Triclinic C16H11IS from first principles

This crystal was built from C16H11ClO (P1) by replacing Cl by I, then replacing O by S.

VASP relaxed the cell in HSE06+D3, with PBE PAW potentials (H, C, S, I_GW), a 520 eV cutoff, Gaussian smearing of 0.02 eV, 25% exact exchange screened at 0.2 1/Å, and energies, forces and stresses corrected to twice the k-points along each axis by r2SCAN's change. A copy was also relaxed with r2SCAN+D3(BJ) (our DFT code).

Computing times, on virtual CPUs of a shared AMD EPYC server
Method | k-points | One run
HSE06+D3 (VASP) | 3×2×1 | not given
r2SCAN+D3(BJ) (our DFT code) | 5×3×2 | 1.9 min on 1 CPU
r2SCAN-L (VASP) | 5×3×2 | not given
r2SCAN+D4 (our DFT code) | 5×3×2 | 50 s on 1 CPU
DD-r2SCANH (VASP) | 3×2×1 | not given
One run is the wall time to compute the 29-atom cell from scratch, at fixed geometry with those k-points, plus any analysis of its bands, orbitals and charges, which differs between methods. One run of DD-r2SCANH (VASP) leaves out the run for its permittivity. Semilocal runs correct the energies, forces and stresses of HSE06+D3 (VASP) for a coarse k-mesh, and a single run's time leaves them out.

The cell's proportions changed by 30% as it relaxed. Spin-orbit coupling is left out of the properties listed below, though the crystal holds I. The formation energy's elemental references include diamond-cubic C, the I2 molecule and the S8 molecule. HSE06+D3 (VASP): In tests on layered crystals, this functional mostly had a layer's own lattice within 1%, but put the layers 2 to 3% too far apart. The HSE06+D3 k-mesh is coarse, which can put its gap about 0.1 eV off.

The crystal is triclinic (P1). Its primitive cell in POSCAR format:
C16H11IS
1.0
4.1106 -0.2898 0.0533
-2.107 7.4484 -0.0706
-1.0791 -0.7957 11.4309
H C S I
11 16 1 1
Direct
0.7254 0.2156 0.9966
0.3897 0.2462 0.0709
0.109 0.1196 0.8226
0.9364 0.2736 0.6577
0.1864 0.6088 0.6508
0.6181 0.8012 0.8122
0.1999 0.6583 0.2092
0.453 0.5904 0.3788
0.5437 0.377 0.5172
0.8105 0.924 0.2999
0.713 0.133 0.1659
0.5976 0.3148 0.0175
0.4578 0.3745 0.9093
0.2194 0.2677 0.82
0.1249 0.355 0.7278
0.2679 0.5458 0.7241
0.5067 0.6528 0.8129
0.6007 0.5654 0.906
0.8424 0.645 0.0095
0.844 0.4914 0.0794
0.0417 0.516 0.182
0.0773 0.3814 0.2603
0.3096 0.4441 0.3616
0.3623 0.3243 0.4401
0.1811 0.1366 0.4178
0.9498 0.07 0.3184
0.8978 0.1911 0.2412
0.0669 0.8636 0.0393
0.2544 0.9502 0.532

Method | Band gap (eV) | Formation energy (eV/atom) | Volume per atom (Å³) | Harmonic-mean electron mass (m_e)
HSE06+D3 | 2.33 | n/a | 11.84 | n/a
r2SCAN+D3(BJ) | 1.50 | −0.007 | 11.36 | 3.152

In HSE06+D3 the gap is nearly direct; the conduction edge is mainly C p and S p. The hybrid DD-r2SCANH in the program VASP disagrees on the band gap, giving 3.28 eV. The machine-learned potential MACE-MPA-0+D3(BJ) has no result, as it relaxes the crystal to another structure.